Crystal record: Rb2Ga2PbSn (P4mm)

Rb2Ga2PbSn was modelled from Rb2In2PbSn (P4mm) by replacing In by Ga.

Method
We optimised the atoms and lattice with plane-wave r2SCAN in VASP, keeping the symmetry. For comparison we relaxed it with PBEsol (VASP) and the machine-learned potential MACE-MPA-0.

Computing times, on virtual CPUs of a shared Intel Xeon server
Method | k-points | One run
r2SCAN (VASP) | 8×8×5 | 5.1 min on 1 CPU
PBEsol (VASP) | 8×8×5 | 2.7 min on 1 CPU
r2SCAN+D3(BJ) (VASP) | 8×8×5 | 6.4 min on 1 CPU
TM (VASP) | 8×8×5 | 25 min on 2 CPUs
HSE06 (VASP) | 6×6×4 | 5.3 min on 16 CPUs
MACE-MPA-0 | n/a | under 1 s on 1 CPU
One run is the wall time to compute the 6-atom cell from scratch, at fixed geometry with those k-points, plus any analysis of its bands, orbitals and charges, which differs between methods. HSE06 (VASP) takes its exact exchange from every second k-point along each axis.

Optical values are for the mean permittivity over polarisations, from direct transitions, broadened by 0.1 eV or more, and lack excitons, local fields and phonons. They have a k-mesh of their own (14×14×8), which can leave them a few per cent off. Free electrons have Gaussian fillings of 0.2 eV here, and an assumed damping of 0.1 eV. In tests on known metals, the reflectance of orange or red light was typically 5 points off, but up to 30 in coloured ones such as copper and gold. In tests on known crystals, the index and extinction at 193 nm were typically 0.1 off, and at times 0.6.

Structure
data_Rb2Ga2PbSn
_symmetry_space_group_name_H-M 'P4mm'
_symmetry_Int_Tables_number 99
_cell_length_a 4.793
_cell_length_b 4.793
_cell_length_c 8.717
_cell_angle_alpha 90
_cell_angle_beta 90
_cell_angle_gamma 90
loop_
_atom_site_label
_atom_site_fract_x
_atom_site_fract_y
_atom_site_fract_z
Rb1 0 0 0.9952
Rb2 0.5 0.5 0.3284
Ga1 0 0.5 0.6653
Sn1 0.5 0.5 0.8456
Pb1 0 0 0.4724

Stability
At 0 K, MACE-MPA-0 finds no imaginary vibration in a supercell of 48 atoms.

Properties
Property | r2SCAN | PBEsol | MACE-MPA-0
Formation energy (eV/atom) | −0.218 | −0.170 | −0.175
Volume per atom (Å³) | 33.38 | 32.48 | 34.78
Reflectance at 589 nm (%) | 31.2 | 37.2 | n/a
Refractive index at 589 nm | 2.73 | 2.97 | n/a
Extinction coefficient at 193 nm | 1.60 | 1.54 | n/a
Bulk modulus (GPa) | n/a | n/a | 14

It has no band gap in r2SCAN, and the states at the Fermi level are mainly Sn p, Pb p and Ga p. It has none in HSE06 either. With 11×11×6 k-points in place of 8×8×5, r2SCAN gives a reflectance at 589 nm of 35.3%.